Relaxed structures: Sc2GeSb2Te7

Biaxial strain was applied to Sc2GeSb2Te7 in the (0001) plane. Positive strain is tensile. Indices refer to the conventional cell of the ordered crystal (P-3m1). The atoms and the rest of the lattice relaxed, so that the only stress is the imposed one.

Sc2GeSb2Te7 (P-3m1), relaxed in LDA (GPAW):
{"group": "P-3m1", "cell": {"a": 4.115, "c": 23.37}, "sites": [["Ge", "1b", 0, 0, 0.5], ["Sb", "2d", "1/3", "2/3", 0.0853], ["Sc", "2d", "1/3", "2/3", 0.3485], ["Te", "1a", 0, 0, 0], ["Te", "2c", 0, 0, 0.2847], ["Te", "2d", "1/3", "2/3", 0.5727], ["Te", "2d", "1/3", "2/3", 0.8406]]}

Sc2GeSb2Te7 (P-3m1), relaxed in SCAN+rVV10 (VASP):
{"group": "P-3m1", "cell": {"a": 4.2, "c": 24.167}, "sites": [["Ge", "1b", 0, 0, 0.5], ["Sb", "2d", "1/3", "2/3", 0.0829], ["Sc", "2d", "1/3", "2/3", 0.3506], ["Te", "1a", 0, 0, 0], ["Te", "2c", 0, 0, 0.2888], ["Te", "2d", "1/3", "2/3", 0.5711], ["Te", "2d", "1/3", "2/3", 0.8453]]}

Sc2GeSb2Te7 (P-3m1), -1% biaxial strain in the (0001) plane, relaxed in r2SCAN+rVV10 (our DFT code):
{"group": "P-3m1", "cell": {"a": 4.158, "c": 24.356}, "sites": [["Ge", "1b", 0, 0, 0.5], ["Sb", "2d", "1/3", "2/3", 0.0834], ["Sc", "2d", "1/3", "2/3", 0.3503], ["Te", "1a", 0, 0, 0], ["Te", "2c", 0, 0, 0.2883], ["Te", "2d", "1/3", "2/3", 0.5714], ["Te", "2d", "1/3", "2/3", 0.845]]}

Sc2GeSb2Te7 (P-3m1), -1% biaxial strain in the (0001) plane, relaxed in rVV10 (our DFT code):
{"group": "P-3m1", "cell": {"a": 4.231, "c": 24.449}, "sites": [["Ge", "1b", 0, 0, 0.5], ["Sb", "2d", "1/3", "2/3", 0.0852], ["Sc", "2d", "1/3", "2/3", 0.3483], ["Te", "1a", 0, 0, 0], ["Te", "2c", 0, 0, 0.2864], ["Te", "2d", "1/3", "2/3", 0.5736], ["Te", "2d", "1/3", "2/3", 0.8422]]}

Sc2GeSb2Te7 (P-3m1), -1% biaxial strain in the (0001) plane, relaxed in LDA (GPAW):
{"group": "P-3m1", "cell": {"a": 4.074, "c": 23.527}, "sites": [["Ge", "1b", 0, 0, 0.5], ["Sb", "2d", "1/3", "2/3", 0.0855], ["Sc", "2d", "1/3", "2/3", 0.3485], ["Te", "1a", 0, 0, 0], ["Te", "2c", 0, 0, 0.284], ["Te", "2d", "1/3", "2/3", 0.5728], ["Te", "2d", "1/3", "2/3", 0.84]]}

Sc2GeSb2Te7 (P-3m1), -1% biaxial strain in the (0001) plane, relaxed in SCAN+rVV10 (VASP):
{"group": "P-3m1", "cell": {"a": 4.158, "c": 24.389}, "sites": [["Ge", "1b", 0, 0, 0.5], ["Sb", "2d", "1/3", "2/3", 0.0829], ["Sc", "2d", "1/3", "2/3", 0.351], ["Te", "1a", 0, 0, 0], ["Te", "2c", 0, 0, 0.2888], ["Te", "2d", "1/3", "2/3", 0.5709], ["Te", "2d", "1/3", "2/3", 0.8451]]}

Sc2GeSb2Te7 (P-3m1), +1% biaxial strain in the (0001) plane, relaxed in r2SCAN+rVV10 (our DFT code):
{"group": "P-3m1", "cell": {"a": 4.242, "c": 23.99}, "sites": [["Ge", "1b", 0, 0, 0.5], ["Sb", "2d", "1/3", "2/3", 0.0832], ["Sc", "2d", "1/3", "2/3", 0.3501], ["Te", "1a", 0, 0, 0], ["Te", "2c", 0, 0, 0.2892], ["Te", "2d", "1/3", "2/3", 0.5714], ["Te", "2d", "1/3", "2/3", 0.8456]]}

Sc2GeSb2Te7 (P-3m1), +1% biaxial strain in the (0001) plane, relaxed in rVV10 (our DFT code):
{"group": "P-3m1", "cell": {"a": 4.316, "c": 24.047}, "sites": [["Ge", "1b", 0, 0, 0.5], ["Sb", "2d", "1/3", "2/3", 0.0851], ["Sc", "2d", "1/3", "2/3", 0.3479], ["Te", "1a", 0, 0, 0], ["Te", "2c", 0, 0, 0.2871], ["Te", "2d", "1/3", "2/3", 0.5737], ["Te", "2d", "1/3", "2/3", 0.8425]]}

Sc2GeSb2Te7 (P-3m1), +1% biaxial strain in the (0001) plane, relaxed in LDA (GPAW):
{"group": "P-3m1", "cell": {"a": 4.156, "c": 23.193}, "sites": [["Ge", "1b", 0, 0, 0.5], ["Sb", "2d", "1/3", "2/3", 0.0851], ["Sc", "2d", "1/3", "2/3", 0.3486], ["Te", "1a", 0, 0, 0], ["Te", "2c", 0, 0, 0.2854], ["Te", "2d", "1/3", "2/3", 0.5727], ["Te", "2d", "1/3", "2/3", 0.841]]}

Sc2GeSb2Te7 (P-3m1), +1% biaxial strain in the (0001) plane, relaxed in SCAN+rVV10 (VASP):
{"group": "P-3m1", "cell": {"a": 4.242, "c": 23.981}, "sites": [["Ge", "1b", 0, 0, 0.5], ["Sb", "2d", "1/3", "2/3", 0.0828], ["Sc", "2d", "1/3", "2/3", 0.3507], ["Te", "1a", 0, 0, 0], ["Te", "2c", 0, 0, 0.2894], ["Te", "2d", "1/3", "2/3", 0.571], ["Te", "2d", "1/3", "2/3", 0.8454]]}

Sc2GeSb2Te7 (P-3m1), +2% biaxial strain in the (0001) plane, relaxed in r2SCAN+rVV10 (our DFT code):
{"group": "P-3m1", "cell": {"a": 4.284, "c": 23.801}, "sites": [["Ge", "1b", 0, 0, 0.5], ["Sb", "2d", "1/3", "2/3", 0.0831], ["Sc", "2d", "1/3", "2/3", 0.35], ["Te", "1a", 0, 0, 0], ["Te", "2c", 0, 0, 0.2896], ["Te", "2d", "1/3", "2/3", 0.5714], ["Te", "2d", "1/3", "2/3", 0.8458]]}

Sc2GeSb2Te7 (P-3m1), +2% biaxial strain in the (0001) plane, relaxed in rVV10 (our DFT code):
{"group": "P-3m1", "cell": {"a": 4.359, "c": 23.841}, "sites": [["Ge", "1b", 0, 0, 0.5], ["Sb", "2d", "1/3", "2/3", 0.0851], ["Sc", "2d", "1/3", "2/3", 0.3477], ["Te", "1a", 0, 0, 0], ["Te", "2c", 0, 0, 0.2875], ["Te", "2d", "1/3", "2/3", 0.5738], ["Te", "2d", "1/3", "2/3", 0.8427]]}

Sc2GeSb2Te7 (P-3m1), +2% biaxial strain in the (0001) plane, relaxed in LDA (GPAW):
{"group": "P-3m1", "cell": {"a": 4.197, "c": 23.006}, "sites": [["Ge", "1b", 0, 0, 0.5], ["Sb", "2d", "1/3", "2/3", 0.085], ["Sc", "2d", "1/3", "2/3", 0.3485], ["Te", "1a", 0, 0, 0], ["Te", "2c", 0, 0, 0.2859], ["Te", "2d", "1/3", "2/3", 0.5727], ["Te", "2d", "1/3", "2/3", 0.8413]]}

Sc2GeSb2Te7 (P-3m1), +2% biaxial strain in the (0001) plane, relaxed in SCAN+rVV10 (VASP):
{"group": "P-3m1", "cell": {"a": 4.284, "c": 23.804}, "sites": [["Ge", "1b", 0, 0, 0.5], ["Sb", "2d", "1/3", "2/3", 0.0827], ["Sc", "2d", "1/3", "2/3", 0.3506], ["Te", "1a", 0, 0, 0], ["Te", "2c", 0, 0, 0.29], ["Te", "2d", "1/3", "2/3", 0.5711], ["Te", "2d", "1/3", "2/3", 0.8457]]}

Sc2GeSb2Te7 (P-3m1), +2% biaxial strain in the (0001) plane, other dimensions held, relaxed in r2SCAN+rVV10 (our DFT code):
{"group": "P-3m1", "cell": {"a": 4.284, "c": 24.178}, "sites": [["Ge", "1b", 0, 0, 0.5], ["Sb", "2d", "1/3", "2/3", 0.0823], ["Sc", "2d", "1/3", "2/3", 0.3513], ["Te", "1a", 0, 0, 0], ["Te", "2c", 0, 0, 0.2917], ["Te", "2d", "1/3", "2/3", 0.5708], ["Te", "2d", "1/3", "2/3", 0.8475]]}

Sc2GeSb2Te7 (P-3m1), +2% biaxial strain in the (0001) plane, other dimensions held, relaxed in rVV10 (our DFT code):
{"group": "P-3m1", "cell": {"a": 4.359, "c": 24.249}, "sites": [["Ge", "1b", 0, 0, 0.5], ["Sb", "2d", "1/3", "2/3", 0.0844], ["Sc", "2d", "1/3", "2/3", 0.3489], ["Te", "1a", 0, 0, 0], ["Te", "2c", 0, 0, 0.2894], ["Te", "2d", "1/3", "2/3", 0.5732], ["Te", "2d", "1/3", "2/3", 0.8443]]}

Sc2GeSb2Te7 (P-3m1), +2% biaxial strain in the (0001) plane, other dimensions held, relaxed in LDA (GPAW):
{"group": "P-3m1", "cell": {"a": 4.197, "c": 23.372}, "sites": [["Ge", "1b", 0, 0, 0.5], ["Sb", "2d", "1/3", "2/3", 0.0842], ["Sc", "2d", "1/3", "2/3", 0.3495], ["Te", "1a", 0, 0, 0], ["Te", "2c", 0, 0, 0.2877], ["Te", "2d", "1/3", "2/3", 0.5721], ["Te", "2d", "1/3", "2/3", 0.8429]]}

Sc2GeSb2Te7 (P-3m1), +2% biaxial strain in the (0001) plane, other dimensions held, relaxed in SCAN+rVV10 (VASP):
{"group": "P-3m1", "cell": {"a": 4.284, "c": 24.163}, "sites": [["Ge", "1b", 0, 0, 0.5], ["Sb", "2d", "1/3", "2/3", 0.0819], ["Sc", "2d", "1/3", "2/3", 0.3518], ["Te", "1a", 0, 0, 0], ["Te", "2c", 0, 0, 0.2919], ["Te", "2d", "1/3", "2/3", 0.5704], ["Te", "2d", "1/3", "2/3", 0.8475]]}
